Crystal record: MgNbSb (P4/nmm)

This crystal was derived from MgHfSb (P4/nmm) by replacing Hf by Nb.

We optimised the atoms and lattice with plane-wave r2SCAN in our DFT code, keeping the symmetry. For comparison we relaxed it with the hybrid HSE06 (our DFT code).

Computing times, on virtual CPUs of a shared AMD EPYC server
Method | k-points | One run
r2SCAN (our DFT code) | 9×9×5 | 33 s on 1 CPU
MS-B86bl (VASP) | 9×9×5 | not given
rSCAN (VASP) | 9×9×5 | not given
HSE06 (our DFT code) | 7×7×4 | 31 s on 4 CPUs
One run is the wall time to compute the 6-atom cell from scratch, at fixed geometry with those k-points, plus any analysis of its bands, orbitals and charges, which differs between methods.

The plasma energy is the unscreened one, from the bands' slopes on the Fermi surface, which was sampled on a fine grid of its own, and not on the k-mesh. It is not the plasmon's energy, which is shifted by transitions between bands. Among metals that have been measured, Drude fits to optical data mostly come within 10% of such values for simple and noble metals. They are up to about 40% lower for transition metals and their compounds, and lower still for strongly correlated ones. The mean over directions is a root mean square, and can be far from the value in any one direction: here the values in the basal plane and along c differ by a factor of up to 1.7. The product ρλ of resistivity and mean free path follows from the Fermi surface alone, which was sampled on a fine grid of its own, and not on the k-mesh. It assumes one mean free path λ for all electrons, and gives neither ρ nor λ by itself. The smaller it is, the less resistivity a thin film's or wire's surfaces add. As a guide to real films it is rough: among metals that have been measured, fits to resistivity against thickness match it for some, and are larger for most, at times tenfold. The mean over directions is a harmonic one, and can be far from the value in any one direction: here the values in the basal plane and along c differ by a factor of up to 1.9. HSE06 tends to make a metal's bands too wide and its moments too large, so a GGA is often nearer to measurement.

Formation energy (eV/atom): r2SCAN gives −0.344, HSE06 gives −0.391
Volume per atom (Å³): r2SCAN gives 21.47, HSE06 gives 21.29
Drude plasma energy (mean over directions), in eV: r2SCAN gives 1.68
Resistivity times mean free path, ρλ (mean over directions), in 10⁻¹⁶ Ω m²: r2SCAN gives 33.9

It has no band gap in r2SCAN, and the states at the Fermi level are mainly Nb d. It has none in HSE06 either. PBEsol in our DFT code disagrees on the Drude plasma energy (mean over directions), giving 2.83 eV.

At 0 K, PBEsol in our DFT code finds it unstable against strain.

The crystal is tetragonal (P4/nmm). Its primitive cell in fractional coordinates:
a, b, c = 4.261, 4.261, 7.095 Å; α, β, γ = 90°, 90°, 90°
Mg 0.5 0 0.3146
Mg 0 0.5 0.6854
Sb 0.5 0 0.7219
Sb 0 0.5 0.2781
Nb 0 0 0
Nb 0.5 0.5 0